Computed properties of W5Fe (P4/mmm)

W5Fe was derived from Ta5Fe (P4/mmm) by replacing Ta by W.

Structure relaxed by r2SCAN in our DFT code. Relaxed separately: the hybrid HSE06 (our DFT code) and PBEsol (our DFT code).

Computing times, on virtual CPUs of a shared AMD EPYC server
Method | k-points | One run
r2SCAN (our DFT code) | 11×11×4 | 78 s on 1 CPU
r2SCAN (VASP) | 11×11×4 | not given
PBEsol (our DFT code) | 11×11×4 | 42 s on 1 CPU
r2SCAN+SOC (VASP) | 11×11×4 | not given
MS2 (VASP) | 11×11×4 | not given
TM (VASP) | 11×11×4 | not given
HSE06 (our DFT code) | 9×9×3 | 40 s on 6 CPUs
HSE12s (our DFT code) | 9×9×3 | 46 s on 6 CPUs
PBEsol+DMFT (w2dynamics) | 14×14×4 | not given
One run is the wall time to compute the 6-atom cell from scratch, at fixed geometry with those k-points, plus any analysis of its bands, orbitals and charges, which differs between methods. DMFT's k-points and times are for primitive cells, which can have fewer atoms, and one run covers its bands and all the iterations of its loop.

r2SCAN tends to overstate a metal's moments. HSE06 tends to make a metal's bands too wide and its moments too large, so a GGA is often nearer to measurement. The density of states is a broadened average over interpolated bands, and can be 20% or more from the value at the Fermi level itself. Bulk W5Fe was computed with parallel spins. At its relaxed geometry under PBEsol, the lower of two antiparallel starts ends about 25 meV per magnetic atom higher, and no other order was tried. That test may not hold for r2SCAN, which finds much larger moments.

The crystal is tetragonal (P4/mmm). Its primitive cell in POSCAR format:
W5Fe
1.0
0 0 3.1531
-3.1531 0 0
0 -9.204 0
Fe W
1 5
Direct
0.5 0.5 0.5
0 0 0
0 0 0.3422
0 0 0.6578
0.5 0.5 0.1729
0.5 0.5 0.8271

Formation energy (eV/atom): r2SCAN gives 0.114, HSE06 gives 0.138, PBEsol gives 0.094
Spin moment per atom (μB): r2SCAN gives 0.40, HSE06 gives 0.43, PBEsol gives 0.36
Volume per atom (Å³): r2SCAN gives 15.25, HSE06 gives 15.32, PBEsol gives 14.94
Bulk modulus (GPa): HSE06 gives 286, PBEsol gives 301
Density of states at E_F (states/eV per atom): r2SCAN gives 0.47, HSE06 gives 0.36, PBEsol gives 0.60
Shear modulus (GPa): HSE06 gives 140, PBEsol gives 129

It has no band gap in r2SCAN, and the states at the Fermi level are mainly W d. It has none in HSE06 or HSE12s either. Dynamical mean-field theory (PBEsol+DMFT in w2dynamics; U = 6.6 eV and J = 0.82 eV on Fe d) describes the paramagnet at 600 K. Such results depend on U and J. The paramagnet is a bad metal, in which d electrons of Fe scatter too strongly to form quasiparticles, so it has no mass enhancement. It has unscreened d moments of up to 1.8 μB.

At 0 K, r2SCAN finds no imaginary vibration at the zone centre. In r2SCAN it is unstable against its elements.